Relaxed structures: GeSi11

In GeSi11, a fraction x of the Ge atoms was replaced by Sn. Every composition used one cell of 24 atoms with 2 of these sites, and the atoms and the lattice relaxed.

GeSi11 (P1), relaxed in PBEsol (GPAW):
24
Lattice="-6.3997 1.9323 -0.0011 0.0001 7.7295 0.0004 -1.7472 -1.9329 -9.866" pbc="T T T"
Si -6.41 1.932 -9.04
Si -6.41 5.797 -9.039
Si -2.331 -0.001 -8.618
Si -2.331 3.864 -8.617
Si -2.916 1.932 -7.399
Si -2.916 5.796 -7.399
Si -5.24 1.932 -6.989
Si -5.24 5.797 -6.989
Si -5.822 3.864 -5.76
Si -5.822 7.729 -5.76
Si -1.746 1.932 -5.358
Si -1.746 5.797 -5.358
Si -2.337 0 -4.148
Si -2.337 3.864 -4.148
Si -4.648 3.864 -3.712
Si -4.648 7.729 -3.712
Si -5.195 1.932 -2.474
Si -5.195 5.797 -2.474
Ge -1.161 0 -2.055
Ge -1.161 3.865 -2.055
Si -1.759 1.933 -0.782
Si -1.759 5.797 -0.782
Si -4.078 1.932 -0.399
Si -4.078 5.797 -0.399

SnSi11 (P1), relaxed in PBEsol (GPAW):
24
Lattice="-6.4764 1.9545 0.0032 0.0002 7.8184 0.0005 -1.7616 -1.9553 -10.0026" pbc="T T T"
Si -6.518 1.954 -9.144
Si -6.518 5.863 -9.144
Si -2.361 -0.001 -8.676
Si -2.361 3.909 -8.676
Si -2.963 1.954 -7.494
Si -2.963 5.863 -7.494
Si -5.307 1.954 -7.086
Si -5.307 5.863 -7.085
Si -5.897 3.908 -5.852
Si -5.897 7.818 -5.852
Si -1.76 1.953 -5.486
Si -1.76 5.863 -5.486
Si -2.387 -0.001 -4.33
Si -2.387 3.909 -4.329
Si -4.672 3.909 -3.807
Si -4.672 7.818 -3.806
Si -5.115 1.954 -2.53
Si -5.115 5.863 -2.53
Sn -1.164 0.001 -2.088
Sn -1.164 3.91 -2.088
Si -1.833 1.956 -0.644
Si -1.833 5.865 -0.643
Si -4.152 1.955 -0.361
Si -4.152 5.864 -0.36
